Relaxed structures: MoSTe

Sheets with different numbers of (0001) layers were taken from layered MoSTe, stacked as in the bulk. Indices refer to the conventional cell of the ordered crystal (R3m). Each sheet stands free in vacuum, and its atoms and in-plane lattice relaxed.

A sheet of MoSTe (R3m), 1 layer, relaxed in PBE+D3(BJ) (VASP):
3
Lattice="3.3255 0 0 -1.6627 2.88 0 0 0 16.3873" pbc="T T F"
S 1.663 0.96 6.495
Mo 0 0 7.974
Te 1.663 0.96 9.886

A sheet of MoSTe (R3m), 2 layers, relaxed in PBE+D3(BJ) (VASP):
6
Lattice="3.3242 0 0 -1.6621 2.8789 0 0 0 22.7003" pbc="T T F"
S 1.662 0.96 6.467
Mo 0 0 7.944
Te 1.662 0.96 9.856
S 0 0 12.838
Mo 0 1.919 14.316
Te 0 0 16.227

A sheet of MoSTe (R3m), 5 layers, relaxed in PBE+D3(BJ) (VASP):
15
Lattice="3.3245 0 0 -1.6623 2.8791 0 0 0 41.6391" pbc="T T F"
S 1.662 0.96 6.444
Mo 0 0 7.912
Te 1.662 0.96 9.83
S 0 0 12.778
Mo 0 1.919 14.244
Te 0 0 16.162
S 0 1.919 19.119
Mo 1.662 0.96 20.589
Te 0 1.919 22.506
S 1.662 0.96 25.464
Mo 0 0 26.934
Te 1.662 0.96 28.852
S 0 0 31.821
Mo 0 1.919 33.293
Te 0 0 35.216
